Computed properties of RuCoIr2Si8 (P2/m)

This crystal was derived from RuCoNi2Si8 (P2/m; itself made from NiSi2 by substitution) by replacing Ni by Ir.

Method
We optimised the atoms and lattice with plane-wave LDA, keeping the symmetry. For comparison we relaxed it with the machine-learned potential PET-OMat-S.

Computing times, on virtual CPUs of a shared Intel Xeon (Granite Rapids) server
Method | k-points | One run
LDA | 6×9×6 | 2.6 min on 1 CPU
r2SCAN | 6×9×6 | 4.8 min on 1 CPU
PET-OMat-S | n/a | under 1 s on 1 CPU
One run is the wall time to compute the 12-atom cell from scratch, at fixed geometry with those k-points, plus any analysis of its bands, orbitals and charges, which differs between methods.

The density of states is a broadened average over interpolated bands, and can be 20% or more from the value at the Fermi level itself. The properties listed below are for a state with no moment on Co.

Structure
Monoclinic, P2/m (No. 10), with a = 6.881 Å, b = 3.829 Å, c = 6.899 Å, β = 110.6°
Si 2n (0.853, 1/2, 0.121), 2n (0.618, 1/2, 0.354), 2m (0.387, 0, 0.119), 2m (0.131, 0, 0.373)
Co 1e (1/2, 1/2, 0)
Ir 1a (0, 0, 0), 1f (0, 1/2, 1/2)
Ru 1g (1/2, 0, 1/2)

Stability
At 0 K, PET-OMat-S finds no imaginary vibration in a supercell of 24 atoms.

Properties
Property | Method and value
Formation energy (eV/atom) | LDA gives −0.498, PET-OMat-S gives −0.421
Volume per atom (Å³) | LDA gives 14.18, PET-OMat-S gives 14.92
Bulk modulus (GPa) | PET-OMat-S gives 167
Density of states within 0.4 eV of E_F (states/eV per atom) | LDA gives 0.41

It has no band gap in LDA.